Relaxed structures: HfTiSe4

The Ti and Hf atoms of HfTiSe4 were arranged in different patterns on the sites that they share. All patterns used one cell of 24 atoms with 8 of these sites, and the atoms and the lattice relaxed.

HfTiSe4 (P-1), relaxed in r2SCAN+D3(BJ):
{"group": "P-1", "cell": {"a": 3.652, "b": 6.325, "c": 12.767, "alpha": 104.27, "beta": 98.22, "gamma": 90.0}, "sites": [["Hf", "2i", 0.1247, 0.124, 0.2494], ["Se", "2i", 0.0634, 0.4066, 0.1265], ["Se", "2i", 0.1871, 0.8442, 0.3741], ["Se", "2i", 0.3118, 0.6369, 0.6235], ["Se", "2i", 0.4388, 0.1157, 0.8776], ["Ti", "2i", 0.3751, 0.3753, 0.7496]]}

HfTiSe4 (P-1), relaxed in rVV10:
{"group": "P-1", "cell": {"a": 3.693, "b": 6.399, "c": 12.795, "alpha": 104.38, "beta": 98.29, "gamma": 90.0}, "sites": [["Hf", "2i", 0.1245, 0.1231, 0.2491], ["Se", "2i", 0.0621, 0.4062, 0.1242], ["Se", "2i", 0.1883, 0.8463, 0.3768], ["Se", "2i", 0.3105, 0.6355, 0.621], ["Se", "2i", 0.4402, 0.1165, 0.8804], ["Ti", "2i", 0.3746, 0.3761, 0.7493]]}

HfTiSe4 (C2/c), relaxed in rVV10:
{"group": "C2/c", "cell": {"a": 12.815, "b": 7.384, "c": 13.859, "beta": 117.53}, "sites": [["Hf", "8f", 0.1227, 0.3775, 0.9994], ["Se", "8f", 0.1026, 0.118, 0.1257], ["Se", "8f", 0.1081, 0.3727, 0.6308], ["Se", "8f", 0.1409, 0.1137, 0.8718], ["Se", "8f", 0.1481, 0.3686, 0.3734], ["Ti", "8f", 0.1311, 0.1136, 0.5048]]}

HfTiSe4 (Cm), relaxed in rVV10:
{"group": "Cm", "cell": {"a": 12.8, "b": 7.396, "c": 13.831, "beta": 117.47}, "sites": [["Hf", "2a", 0.1203, 0, 0.25], ["Hf", "2a", 0.3734, 0.5, 0.7526], ["Hf", "4b", 0.1249, 0.2471, 0.7501], ["Se", "2a", 0.0983, 0.5, 0.8795], ["Se", "2a", 0.1082, 0, 0.884], ["Se", "2a", 0.1424, 0.5, 0.6185], ["Se", "2a", 0.1442, 0, 0.62], ["Se", "2a", 0.3522, 0.5, 0.3752], ["Se", "2a", 0.3589, 0, 0.3761], ["Se", "2a", 0.3899, 0.5, 0.1238], ["Se", "2a", 0.3933, 0, 0.127], ["Se", "4b", 0.1004, 0.2556, 0.3763], ["Se", "4b", 0.1465, 0.2596, 0.1251], ["Se", "4b", 0.357, 0.2438, 0.8807], ["Se", "4b", 0.3897, 0.2423, 0.6214], ["Ti", "2a", 0.1356, 0.5, 0.2549], ["Ti", "2a", 0.3792, 0, 0.7501], ["Ti", "4b", 0.3744, 0.2421, 0.2488]]}

HfTiSe4 (C2), relaxed in rVV10:
{"group": "C2", "cell": {"a": 12.799, "b": 7.396, "c": 13.844, "beta": 117.51}, "sites": [["Hf", "2a", 0, 0.1209, 0], ["Hf", "2b", 0, 0.8777, 0.5], ["Hf", "4c", 0.247, 0.1231, 0.498], ["Se", "4c", 0.0162, 0.6146, 0.3714], ["Se", "4c", 0.0164, 0.1277, 0.3692], ["Se", "4c", 0.0191, 0.8653, 0.8727], ["Se", "4c", 0.0248, 0.3789, 0.874], ["Se", "4c", 0.2264, 0.3727, 0.6293], ["Se", "4c", 0.2278, 0.6235, 0.1224], ["Se", "4c", 0.233, 0.8765, 0.6328], ["Se", "4c", 0.2344, 0.1261, 0.126], ["Ti", "2a", 0, 0.6351, 0], ["Ti", "2b", 0, 0.3847, 0.5], ["Ti", "4c", 0.2425, 0.3733, 0.0021]]}
